Relaxed structures: Li2GeO3

In Li2GeO3, a fraction x of the O atoms was replaced by S. Every composition used one cell of 12 atoms with 6 of these sites, and the atoms and the lattice relaxed.

Li2GeSO2 (Cc), relaxed in PBEsol:
{"group": "Cc", "cell": {"a": 5.714, "b": 10.251, "c": 5.76, "beta": 112.61}, "sites": [["Ge", "4a", 0.25, 0.2428, 0.5059], ["Li", "4a", 0.191, 0.0634, 0.9605], ["Li", "4a", 0.2941, 0.3784, 0.0396], ["O", "4a", 0.1093, 0.2431, 0.1459], ["O", "4a", 0.1464, 0.1023, 0.6047], ["S", "4a", 0.1304, 0.4203, 0.6224]]}

Li4Ge2S3O3 (P1), relaxed in PBEsol:
12
Lattice="-3.2881 -0.0446 -4.7936 -3.281 0.0272 4.7888 -1.6306 5.4577 -2.3584" pbc="T T T"
Li -3.545 3.879 -4.68
O -4.926 3.883 -3.355
Li -4.945 1.996 -2.798
Ge -4.916 5.295 -2.337
Ge -1.636 5.402 -2.327
O -6.545 5.289 -1.3
O -3.285 5.347 -1.32
S -3.29 1.702 -1.046
S -6.565 1.807 -0.985
Li -3.011 3.923 0.063
S -4.91 3.628 1.315
Li -4.883 1.425 2.195

Li4Ge2S3O3 (P1), relaxed in HSE06:
12
Lattice="-3.2745 -0.0748 -4.8048 -3.2705 0.0473 4.802 -1.6158 5.5498 -2.3356" pbc="T T T"
Li -3.514 3.903 -4.677
O -4.902 3.983 -3.353
Li -4.929 2.179 -2.679
Ge -4.885 5.376 -2.326
Ge -1.623 5.467 -2.312
O -6.516 5.363 -1.304
O -3.262 5.352 -1.349
S -3.268 1.7 -1.021
S -6.563 1.784 -0.952
Li -2.991 3.977 0.074
S -4.869 3.72 1.343
Li -4.873 1.459 2.18

Li4Ge2S5O (Cm), relaxed in PBEsol:
{"group": "Cm", "cell": {"a": 6.363, "b": 11.484, "c": 6.348, "beta": 113.07}, "sites": [["Ge", "2a", 0.0244, 0, 0.0113], ["Ge", "2a", 0.4846, 0, 0.4791], ["Li", "4b", 0.0145, 0.1363, 0.4755], ["Li", "4b", 0.4998, 0.1721, 0.0079], ["O", "2a", 0.154, 0, 0.3423], ["S", "2a", 0.1229, 0.5, 0.8854], ["S", "4b", 0.1105, 0.1575, 0.8794], ["S", "4b", 0.1112, 0.3383, 0.3992]]}

Li2GeS3 (Imm2), relaxed in r2SCAN:
{"group": "Imm2", "cell": {"a": 3.697, "b": 11.53, "c": 5.671}, "sites": [["Ge", "2b", 0, 0.5, 0.9688], ["Li", "4d", 0, 0.1669, 0.0067], ["S", "2a", 0, 0, 0.7221], ["S", "4d", 0, 0.3405, 0.7691]]}

Li2GeS3 (Imm2), relaxed in PBEsol:
{"group": "Imm2", "cell": {"a": 3.679, "b": 11.46, "c": 5.643}, "sites": [["Ge", "2a", 0, 0, 0.969], ["Li", "4d", 0, 0.3335, 0.0064], ["S", "2b", 0, 0.5, 0.7249], ["S", "4d", 0, 0.1609, 0.7678]]}
